Relaxed structures: ZrTaIr2

In ZrTaIr2, every Zr atom was replaced by Sc, Ti or Hf. Each began in the structure of ZrTaIr2, and the atoms and the lattice relaxed within its symmetry.

ZrTaIr2 (Pm), relaxed in PBEsol (our DFT code):
{"group": "Pm", "cell": {"a": 3.057, "b": 4.372, "c": 5.29, "beta": 106.52}, "sites": [["Ir", "1a", 0.7446, 0, 0.4775], ["Ir", "1b", 0.5626, 0.5, 0.1092], ["Ta", "1b", 0.2954, 0.5, 0.5801], ["Zr", "1a", 0.0084, 0, 0.9988]]}

ZrTaIr2 (Pm), relaxed in optB88-vdW (VASP):
{"group": "Pm", "cell": {"a": 3.113, "b": 4.396, "c": 5.359, "beta": 106.78}, "sites": [["Ir", "1a", 0.7467, 0, 0.48], ["Ir", "1b", 0.56, 0.5, 0.1053], ["Ta", "1b", 0.2965, 0.5, 0.58], ["Zr", "1a", 0.0079, 0, 0.0004]]}

ZrTaIr2 (Pm), relaxed in SG4 (VASP):
{"group": "Pm", "cell": {"a": 3.055, "b": 4.377, "c": 5.289, "beta": 106.47}, "sites": [["Ir", "1a", 0.744, 0, 0.4766], ["Ir", "1b", 0.5632, 0.5, 0.1101], ["Ta", "1b", 0.2954, 0.5, 0.5806], ["Zr", "1a", 0.0085, 0, 0.9983]]}

ZrTaIr2 (Pm), relaxed in r2SCAN+SOC (our DFT code):
{"group": "Pm", "cell": {"a": 3.09, "b": 4.38, "c": 5.33, "beta": 106.78}, "sites": [["Ir", "1a", 0.746, 0, 0.4784], ["Ir", "1b", 0.5618, 0.5, 0.1091], ["Ta", "1b", 0.2959, 0.5, 0.5785], ["Zr", "1a", 0.0074, 0, 0.9997]]}

ZrTaIr2 (Pm), relaxed in HSE06 (our DFT code):
{"group": "Pm", "cell": {"a": 3.071, "b": 4.366, "c": 5.327, "beta": 106.7}, "sites": [["Ir", "1a", 0.746, 0, 0.4783], ["Ir", "1b", 0.5615, 0.5, 0.1084], ["Ta", "1b", 0.2958, 0.5, 0.5783], ["Zr", "1a", 0.0078, 0, 0.0006]]}

ZrTaIr2 (Pm), relaxed in LDA (SIESTA):
{"group": "Pm", "cell": {"a": 3.023, "b": 4.364, "c": 5.251, "beta": 106.71}, "sites": [["Ir", "1a", 0.7455, 0, 0.4772], ["Ir", "1b", 0.5611, 0.5, 0.1078], ["Ta", "1b", 0.2981, 0.5, 0.5823], ["Zr", "1a", 0.0065, 0, 0.9983]]}

ScTaIr2 (Pm), relaxed in PBEsol (our DFT code):
{"group": "Pm", "cell": {"a": 2.934, "b": 4.588, "c": 4.792, "beta": 93.26}, "sites": [["Ir", "1a", 0.6795, 0, 0.4937], ["Ir", "1b", 0.6186, 0.5, 0.081], ["Sc", "1a", 0.1248, 0, 0.0165], ["Ta", "1b", 0.1882, 0.5, 0.5743]]}

ScTaIr2 (Pm), relaxed in SG4 (VASP):
{"group": "Pm", "cell": {"a": 2.933, "b": 4.601, "c": 4.78, "beta": 92.27}, "sites": [["Ir", "1a", 0.6728, 0, 0.495], ["Ir", "1b", 0.6277, 0.5, 0.0794], ["Sc", "1a", 0.1336, 0, 0.0175], ["Ta", "1b", 0.1769, 0.5, 0.5737]]}

ScTaIr2 (Pm), relaxed in r2SCAN+SOC (our DFT code):
{"group": "Pm", "cell": {"a": 2.968, "b": 4.581, "c": 4.851, "beta": 94.95}, "sites": [["Ir", "1a", 0.6862, 0, 0.4905], ["Ir", "1b", 0.6078, 0.5, 0.0863], ["Sc", "1a", 0.1093, 0, 0.014], ["Ta", "1b", 0.2078, 0.5, 0.5748]]}

ScTaIr2 (Pm), relaxed in HSE06 (our DFT code):
{"group": "Pm", "cell": {"a": 2.977, "b": 4.549, "c": 4.871, "beta": 96.26}, "sites": [["Ir", "1a", 0.6915, 0, 0.4865], ["Ir", "1b", 0.6008, 0.5, 0.0893], ["Sc", "1a", 0.0974, 0, 0.0125], ["Ta", "1b", 0.2214, 0.5, 0.5773]]}

ScTaIr2 (Pm), relaxed in LDA (SIESTA):
{"group": "Pm", "cell": {"a": 2.908, "b": 4.569, "c": 4.725, "beta": 91.82}, "sites": [["Ir", "1a", 0.6707, 0, 0.4969], ["Ir", "1b", 0.6307, 0.5, 0.0762], ["Sc", "1a", 0.1377, 0, 0.0188], ["Ta", "1b", 0.1721, 0.5, 0.5738]]}

TiTaIr2 (Pm), relaxed in PBEsol (our DFT code):
{"group": "Pm", "cell": {"a": 2.858, "b": 4.471, "c": 4.847, "beta": 95.85}, "sites": [["Ir", "1a", 0.6922, 0, 0.4688], ["Ir", "1b", 0.6215, 0.5, 0.0971], ["Ta", "1b", 0.2178, 0.5, 0.5974], ["Ti", "1a", 0.0796, 0, 0.0023]]}

TiTaIr2 (Pm), relaxed in optB88-vdW (VASP):
{"group": "Pm", "cell": {"a": 2.901, "b": 4.504, "c": 4.926, "beta": 97.03}, "sites": [["Ir", "1a", 0.7035, 0, 0.4705], ["Ir", "1b", 0.6103, 0.5, 0.0961], ["Ta", "1b", 0.2282, 0.5, 0.5955], ["Ti", "1a", 0.069, 0, 0.0036]]}

TiTaIr2 (Pm), relaxed in SG4 (VASP):
{"group": "Pm", "cell": {"a": 2.858, "b": 4.475, "c": 4.839, "beta": 95.49}, "sites": [["Ir", "1a", 0.6894, 0, 0.469], ["Ir", "1b", 0.6238, 0.5, 0.0969], ["Ta", "1b", 0.2142, 0.5, 0.5972], ["Ti", "1a", 0.0837, 0, 0.0025]]}

TiTaIr2 (Pm), relaxed in r2SCAN+SOC (our DFT code):
{"group": "Pm", "cell": {"a": 2.894, "b": 4.462, "c": 4.908, "beta": 97.63}, "sites": [["Ir", "1a", 0.7039, 0, 0.4686], ["Ir", "1b", 0.6097, 0.5, 0.0988], ["Ta", "1b", 0.2333, 0.5, 0.5954], ["Ti", "1a", 0.0641, 0, 0.0029]]}

TiTaIr2 (Pm), relaxed in HSE06 (our DFT code):
{"group": "Pm", "cell": {"a": 2.923, "b": 4.392, "c": 4.963, "beta": 99.91}, "sites": [["Ir", "1a", 0.7164, 0, 0.4694], ["Ir", "1b", 0.5941, 0.5, 0.1007], ["Ta", "1b", 0.2506, 0.5, 0.592], ["Ti", "1a", 0.05, 0, 0.0035]]}

TiTaIr2 (Pm), relaxed in LDA (SIESTA):
{"group": "Pm", "cell": {"a": 2.834, "b": 4.454, "c": 4.792, "beta": 95.37}, "sites": [["Ir", "1a", 0.6886, 0, 0.4715], ["Ir", "1b", 0.6248, 0.5, 0.0964], ["Ta", "1b", 0.2159, 0.5, 0.5979], ["Ti", "1a", 0.0818, 0, 0.9998]]}

HfTaIr2 (Pm), relaxed in PBEsol (our DFT code):
{"group": "Pm", "cell": {"a": 3.035, "b": 4.384, "c": 5.222, "beta": 104.96}, "sites": [["Hf", "1a", 0.0193, 0, 0.9985], ["Ir", "1a", 0.7367, 0, 0.4753], ["Ir", "1b", 0.5678, 0.5, 0.1075], ["Ta", "1b", 0.2872, 0.5, 0.5842]]}

HfTaIr2 (Pm), relaxed in SG4 (VASP):
{"group": "Pm", "cell": {"a": 3.03, "b": 4.39, "c": 5.204, "beta": 104.53}, "sites": [["Hf", "1a", 0.0223, 0, 0.9986], ["Ir", "1a", 0.7343, 0, 0.4748], ["Ir", "1b", 0.5699, 0.5, 0.1076], ["Ta", "1b", 0.2847, 0.5, 0.5846]]}

HfTaIr2 (Pm), relaxed in LDA (SIESTA):
{"group": "Pm", "cell": {"a": 2.947, "b": 4.461, "c": 5.039, "beta": 101.12}, "sites": [["Hf", "1a", 0.0463, 0, 0.9978], ["Ir", "1a", 0.7151, 0, 0.4741], ["Ir", "1b", 0.5858, 0.5, 0.1047], ["Ta", "1b", 0.264, 0.5, 0.5889]]}

TiTaIr2 (Pm), held on the lattice of ZrTaIr2, relaxed in r2SCAN (our DFT code):
{"group": "Pm", "cell": {"a": 3.089, "b": 4.377, "c": 5.33, "beta": 106.6}, "sites": [["Ir", "1a", 0.7448, 0, 0.4766], ["Ir", "1b", 0.5586, 0.5, 0.101], ["Ta", "1b", 0.2986, 0.5, 0.5874], ["Ti", "1a", 0.0092, 0, 0.0006]]}

TiTaIr2 (Pm), held on the lattice of ZrTaIr2, relaxed in PBEsol (our DFT code):
{"group": "Pm", "cell": {"a": 3.057, "b": 4.371, "c": 5.291, "beta": 106.53}, "sites": [["Ir", "1a", 0.7428, 0, 0.4734], ["Ir", "1b", 0.5601, 0.5, 0.1032], ["Ta", "1b", 0.2992, 0.5, 0.5894], ["Ti", "1a", 0.009, 0, 0.9996]]}

TiTaIr2 (Pm), held on the lattice of ZrTaIr2, relaxed in SG4 (VASP):
{"group": "Pm", "cell": {"a": 3.055, "b": 4.377, "c": 5.294, "beta": 106.65}, "sites": [["Ir", "1a", 0.7427, 0, 0.4725], ["Ir", "1b", 0.5603, 0.5, 0.1046], ["Ta", "1b", 0.3004, 0.5, 0.5896], ["Ti", "1a", 0.0077, 0, 0.9988]]}

TiTaIr2 (Pm), held on the lattice of ZrTaIr2, relaxed in r2SCAN+SOC (our DFT code):
{"group": "Pm", "cell": {"a": 3.09, "b": 4.38, "c": 5.329, "beta": 106.76}, "sites": [["Ir", "1a", 0.7445, 0, 0.4754], ["Ir", "1b", 0.5588, 0.5, 0.1026], ["Ta", "1b", 0.3006, 0.5, 0.5887], ["Ti", "1a", 0.0072, 0, 0.9988]]}

TiTaIr2 (Pm), held on the lattice of ZrTaIr2, relaxed in HSE06 (our DFT code):
{"group": "Pm", "cell": {"a": 3.072, "b": 4.366, "c": 5.327, "beta": 106.71}, "sites": [["Ir", "1a", 0.7444, 0, 0.4754], ["Ir", "1b", 0.5585, 0.5, 0.1021], ["Ta", "1b", 0.3002, 0.5, 0.5876], ["Ti", "1a", 0.008, 0, 0.0005]]}

TiTaIr2 (Pm), held on the lattice of ZrTaIr2, relaxed in LDA (SIESTA):
{"group": "Pm", "cell": {"a": 3.022, "b": 4.365, "c": 5.247, "beta": 106.56}, "sites": [["Ir", "1a", 0.7292, 0, 0.4735], ["Ir", "1b", 0.5447, 0.5, 0.1018], ["Ta", "1b", 0.287, 0.5, 0.5904], ["Ti", "1a", 0.9936, 0, 0.9999]]}
